LaAuCu4 (F-43m)

This crystal was modelled from UAuCu4 (F-43m) by replacing U by La.

PBEsol: plane-wave DFT (our DFT code), gave the structure
HSE06: hybrid DFT (our DFT code), at the PBEsol geometry
MACE-MPA-0: machine-learned potential, relaxed for itself
r2SCAN: meta-GGA DFT (our DFT code), relaxed for itself

Computing times, on virtual CPUs of a shared AMD EPYC server
Method | k-points | One run
PBEsol (our DFT code) | 9×9×9 | 36 s on 1 CPU
MGGAC (VASP) | 9×9×9 | not given
r2SCAN (our DFT code) | 9×9×9 | 29 s on 1 CPU
HSE06 (our DFT code) | 7×7×7 | 89 s on 6 CPUs
MACE-MPA-0 | n/a | under 1 s on 1 CPU
One run is the wall time to compute the 6-atom cell from scratch, at fixed geometry with those k-points, plus any analysis of its bands, orbitals and charges, which differs between methods.

HSE06 tends to make a metal's bands too wide and its moments too large, so a GGA is often nearer to measurement. The density of states is a broadened average over interpolated bands, and can be 20% or more from the value at the Fermi level itself.

The crystal is cubic (F-43m). Its primitive cell in POSCAR format:
LaAuCu4
1.0
0 5.0719 0
3.5864 2.5359 2.5359
3.5864 2.5359 -2.5359
Cu Au La
4 1 1
Direct
0.6232 0.6232 0.1303
0.1303 0.6232 0.6232
0.6232 0.6232 0.6232
0.6232 0.1303 0.6232
0.25 0.25 0.25
0 0 0

At 0 K, PBEsol finds no imaginary vibration at the zone centre.

Property | PBEsol | HSE06 | MACE-MPA-0 | r2SCAN
Formation energy (eV/atom) | −0.263 | n/a | −0.276 | −0.264
Volume per atom (Å³) | 15.38 | n/a | 16.26 | 15.81
Bulk modulus (GPa) | 123 | n/a | 92 | 115
Density of states at E_F (states/eV per atom) | 0.49 | 0.35 | n/a | 0.49
Shear modulus (GPa) | 37 | n/a | 30 | 31
Debye temperature from elasticity (K) | 252 | n/a | 228 | 232
Highest phonon at Γ (cm⁻¹) | 253 | n/a | 209 | 238

It has no band gap in PBEsol. It has none in HSE06 either.